Zr5CN4 (I4/mmm)

The starting structure is that of ZrN (Fm-3m), with 1/5 of the N replaced by C in one ordered arrangement.

How was it computed?
PBE: plane-wave DFT (VASP), gave the structure
SevenNet-l3i5: machine-learned potential, relaxed for itself

Computing times, on virtual CPUs of a shared server
Method | k-points | One run
PBE (VASP) | 9×9×9 | 9.7 min on 1 CPU
SevenNet-l3i5 | n/a | under 1 s on 1 CPU
One run is the wall time to compute the 10-atom cell from scratch, at fixed geometry with those k-points, plus any analysis of its bands, orbitals and charges, which differs between methods.

The density of states is a broadened average over interpolated bands, and can be 20% or more from the value at the Fermi level itself. The formation energy's elemental references include diamond-cubic C.

What does the calculation predict?
Property | PBE | SevenNet-l3i5
Formation energy (eV/atom) | −1.614 | −1.568
Volume per atom (Å³) | 12.33 | 12.48
Bulk modulus (GPa) | 244 | 242
Density of states at E_F (states/eV per atom) | 0.31 | n/a
Shear modulus (GPa) | 156 | 126
Highest phonon at Γ (cm⁻¹) | 541 | 518

It has no band gap in PBE, and the states at the Fermi level are mainly Zr d.

What is known of its stability?
At 0 K, PBE finds no imaginary vibration at the zone centre.

Where are the atoms?
The crystal is tetragonal (I4/mmm). Its primitive cell in extended XYZ format, in Å:
10
Lattice="0 -3.2655 0 -3.2655 0 0 1.6327 -1.6327 -11.5593" pbc="T T T"
C -1.633 -1.633 0
N 0 -3.265 -6.932
N -1.633 -1.633 -9.228
N 0 -3.265 -2.332
N -1.633 -1.633 -4.627
Zr 0 -3.265 -9.253
Zr 0 0 0
Zr -1.633 -1.633 -2.306
Zr 0 -3.265 -4.636
Zr -1.633 -1.633 -6.923